Crystal record: CsTlAg2Br4 (I222)

CsTlAg2Br4 was derived from CsTlCu2Cl4 (I222) by replacing Cl by Br, then replacing Cu by Ag.

Structure relaxed by PBEsol in the program VASP. Relaxed separately: the hybrid HSE06 (VASP) and the machine-learned potential PET-OMat-S.

Computing times, on virtual CPUs of a shared Intel Xeon server
Method | k-points | One run
PBEsol (VASP) | 5×5×5 | 3.3 min on 1 CPU
r2SCAN (VASP) | 5×5×5 | 3.5 min on 8 CPUs
HSEsol (VASP) | 2×2×2 | 2.2 min on 12 CPUs
HSE06 (VASP) | 2×2×2 | 2.2 min on 12 CPUs
PET-OMat-S | n/a | under 1 s on 1 CPU
One run is the wall time to compute the 8-atom cell from scratch, at fixed geometry with those k-points, plus any analysis of its bands, orbitals and charges, which differs between methods. Semilocal runs correct the energies, forces and stresses of HSEsol (VASP) and HSE06 (VASP) for a coarse k-mesh, and a single run's time leaves them out.

Spin-orbit coupling is left out of the properties listed below, though the crystal holds Tl. The formation energy's elemental references include the Br2 molecule. The HSE06 k-mesh is coarse, which can put its gap about 0.05 eV off. A review of the runs doubts the band gap and bulk modulus from HSE06 (VASP), as this method may have relaxed the cell to another structure than the given one.

The crystal is orthorhombic, I222 (No. 23), with a = 7.792 Å, b = 8.205 Å, c = 8.498 Å. Its sites are Br 8k (0.270, 0.204, 0.289); Ag 4j (0, 1/2, 0.174); Cs 2a (0, 0, 0); Tl 2c (0, 0, 1/2). Cs has 8 Br at 3.51 to 3.64 Å; Tl has 4 Br at 3.23 Å.

At 0 K, PBEsol finds a vibration that is very soft or unstable, though PBEsol in the program GPAW finds no imaginary vibration at the zone centre.

Property | Method and value
Band gap (eV) | PBEsol gives 2.19, HSE06 gives 3.73
Formation energy (eV/atom) | PBEsol gives −0.875, HSE06 gives −0.997, PET-OMat-S gives −0.958
Volume per atom (Å³) | PBEsol gives 33.96, HSE06 gives 38.47, PET-OMat-S gives 39.57
Bulk modulus (GPa) | PBEsol gives 11, HSE06 gives 7
Harmonic-mean hole mass (m_e) | PBEsol gives 0.73

In PBEsol the gap is indirect; the valence edge is mainly Ag d and Br p; the conduction edge is mainly Br p and Ag d. Local-orbital LDA in the program SIESTA disagrees on the volume per atom, giving 29.65 Å³.